Relaxed structures: HfTe5

Biaxial strain was applied to HfTe5 in the (010) plane. Positive strain is tensile. The atoms and the rest of the lattice relaxed, so that the only stress is the imposed one.

HfTe5 (Cmcm), -2% biaxial strain in the (010) plane, relaxed in PBE+D3(BJ) (GPAW):
{"group": "Cmcm", "cell": {"a": 3.877, "b": 14.358, "c": 13.22}, "sites": [["Hf", "4c", 0, 0.3167, 0.25], ["Te", "4c", 0, 0.3408, 0.75], ["Te", "8f", 0, 0.0678, 0.6438], ["Te", "8f", 0, 0.2057, 0.066]]}

HfTe5 (Cmcm), -1% biaxial strain in the (010) plane, relaxed in PBE+D3(BJ) (GPAW):
{"group": "Cmcm", "cell": {"a": 3.916, "b": 14.308, "c": 13.355}, "sites": [["Hf", "4c", 0, 0.3171, 0.25], ["Te", "4c", 0, 0.3398, 0.75], ["Te", "8f", 0, 0.0676, 0.6451], ["Te", "8f", 0, 0.2069, 0.0659]]}

HfTe5 (Cmcm), +1% biaxial strain in the (010) plane, relaxed in PBE+D3(BJ) (GPAW):
{"group": "Cmcm", "cell": {"a": 3.995, "b": 14.212, "c": 13.625}, "sites": [["Hf", "4c", 0, 0.3174, 0.25], ["Te", "4c", 0, 0.338, 0.75], ["Te", "8f", 0, 0.0675, 0.6476], ["Te", "8f", 0, 0.2085, 0.0656]]}

HfTe5 (Cmcm), +2% biaxial strain in the (010) plane, relaxed in PBE+D3(BJ) (GPAW):
{"group": "Cmcm", "cell": {"a": 4.035, "b": 14.177, "c": 13.759}, "sites": [["Hf", "4c", 0, 0.3167, 0.25], ["Te", "4c", 0, 0.3374, 0.75], ["Te", "8f", 0, 0.068, 0.649], ["Te", "8f", 0, 0.209, 0.0654]]}

HfTe5 (Cmcm), +2% biaxial strain in the (010) plane, other dimensions held, relaxed in PBE+D3(BJ) (GPAW):
{"group": "Cmcm", "cell": {"a": 4.035, "b": 14.261, "c": 13.759}, "sites": [["Hf", "4c", 0, 0.3167, 0.25], ["Te", "4c", 0, 0.3367, 0.75], ["Te", "8f", 0, 0.0685, 0.649], ["Te", "8f", 0, 0.2094, 0.0655]]}
